Relaxed structures: WMo3

In WMo3, a fraction x of the Mo atoms was replaced by Ta. Every composition used one cell of 16 atoms with 12 of these sites, and the atoms and the lattice relaxed.

WMo3 (Fm-3m), relaxed in r2SCAN (VASP):
{"group": "Fm-3m", "cell": {"a": 6.318}, "sites": [["Mo", "4b", 0, 0, 0.5], ["Mo", "8c", 0.25, 0.25, 0.25], ["W", "4a", 0, 0, 0]]}

WMo3 (Fm-3m), relaxed in optB88-vdW (VASP):
{"group": "Fm-3m", "cell": {"a": 6.327}, "sites": [["Mo", "4b", 0, 0, 0.5], ["Mo", "8c", 0.25, 0.25, 0.25], ["W", "4a", 0, 0, 0]]}

WMo3 (Fm-3m), relaxed in MS2 (VASP):
{"group": "Fm-3m", "cell": {"a": 6.287}, "sites": [["Mo", "4b", 0, 0, 0.5], ["Mo", "8c", 0.25, 0.25, 0.25], ["W", "4a", 0, 0, 0]]}

WMo3 (Fm-3m), relaxed in MS-PBEl (VASP):
{"group": "Fm-3m", "cell": {"a": 6.3}, "sites": [["Mo", "4b", 0, 0, 0.5], ["Mo", "8c", 0.25, 0.25, 0.25], ["W", "4a", 0, 0, 0]]}

W4Ta3Mo9 (Pm-3m), relaxed in PBEsol (GPAW):
{"group": "Pm-3m", "cell": {"a": 6.316}, "sites": [["Mo", "1a", 0, 0, 0], ["Mo", "8g", 0.2487, 0.2487, 0.2487], ["Ta", "3c", 0, 0.5, 0.5], ["W", "1b", 0.5, 0.5, 0.5], ["W", "3d", 0, 0, 0.5]]}

W4Ta7Mo5 (P-43m), relaxed in PBEsol (GPAW):
{"group": "P-43m", "cell": {"a": 6.389}, "sites": [["Mo", "1b", 0.5, 0.5, 0.5], ["Mo", "4e", 0.2511, 0.2511, 0.7489], ["Ta", "1a", 0, 0, 0], ["Ta", "3c", 0, 0.5, 0.5], ["Ta", "3d", 0, 0, 0.5], ["W", "4e", 0.2518, 0.2518, 0.2518]]}

W4Ta7Mo5 (P-43m), relaxed in optB88-vdW (VASP):
{"group": "P-43m", "cell": {"a": 6.447}, "sites": [["Mo", "1b", 0.5, 0.5, 0.5], ["Mo", "4e", 0.2511, 0.2511, 0.7489], ["Ta", "1a", 0, 0, 0], ["Ta", "3c", 0, 0.5, 0.5], ["Ta", "3d", 0, 0, 0.5], ["W", "4e", 0.2519, 0.2519, 0.2519]]}

W4Ta7Mo5 (P-43m), relaxed in MS2 (VASP):
{"group": "P-43m", "cell": {"a": 6.388}, "sites": [["Mo", "1b", 0.5, 0.5, 0.5], ["Mo", "4e", 0.251, 0.251, 0.749], ["Ta", "1a", 0, 0, 0], ["Ta", "3c", 0, 0.5, 0.5], ["Ta", "3d", 0, 0, 0.5], ["W", "4e", 0.2518, 0.2518, 0.2518]]}

W4Ta7Mo5 (P-43m), relaxed in MS-PBEl (VASP):
{"group": "P-43m", "cell": {"a": 6.404}, "sites": [["Mo", "1b", 0.5, 0.5, 0.5], ["Mo", "4e", 0.251, 0.251, 0.749], ["Ta", "1a", 0, 0, 0], ["Ta", "3c", 0, 0.5, 0.5], ["Ta", "3d", 0, 0, 0.5], ["W", "4e", 0.2518, 0.2518, 0.2518]]}

W2Ta5Mo (P4/mmm), relaxed in r2SCAN (VASP):
{"group": "P4/mmm", "cell": {"a": 4.586, "c": 6.502}, "sites": [["Mo", "1c", 0.5, 0.5, 0], ["Ta", "1b", 0, 0, 0.5], ["Ta", "4i", 0, 0.5, 0.2454], ["W", "1a", 0, 0, 0], ["W", "1d", 0.5, 0.5, 0.5]]}

W2Ta5Mo (P4/mmm), relaxed in PBEsol (GPAW):
{"group": "P4/mmm", "cell": {"a": 4.557, "c": 6.454}, "sites": [["Mo", "1c", 0.5, 0.5, 0], ["Ta", "1b", 0, 0, 0.5], ["Ta", "4i", 0, 0.5, 0.2459], ["W", "1a", 0, 0, 0], ["W", "1d", 0.5, 0.5, 0.5]]}

WTa3 (Fm-3m), relaxed in r2SCAN (VASP):
{"group": "Fm-3m", "cell": {"a": 6.534}, "sites": [["Ta", "4b", 0, 0, 0.5], ["Ta", "8c", 0.25, 0.25, 0.25], ["W", "4a", 0, 0, 0]]}

WTa3 (Fm-3m), relaxed in optB88-vdW (VASP):
{"group": "Fm-3m", "cell": {"a": 6.546}, "sites": [["Ta", "4b", 0, 0, 0.5], ["Ta", "8c", 0.25, 0.25, 0.25], ["W", "4a", 0, 0, 0]]}

WTa3 (Fm-3m), relaxed in MS2 (VASP):
{"group": "Fm-3m", "cell": {"a": 6.476}, "sites": [["Ta", "4b", 0, 0, 0.5], ["Ta", "8c", 0.25, 0.25, 0.25], ["W", "4a", 0, 0, 0]]}

WTa3 (Fm-3m), relaxed in MS-PBEl (VASP):
{"group": "Fm-3m", "cell": {"a": 6.495}, "sites": [["Ta", "4b", 0, 0, 0.5], ["Ta", "8c", 0.25, 0.25, 0.25], ["W", "4a", 0, 0, 0]]}
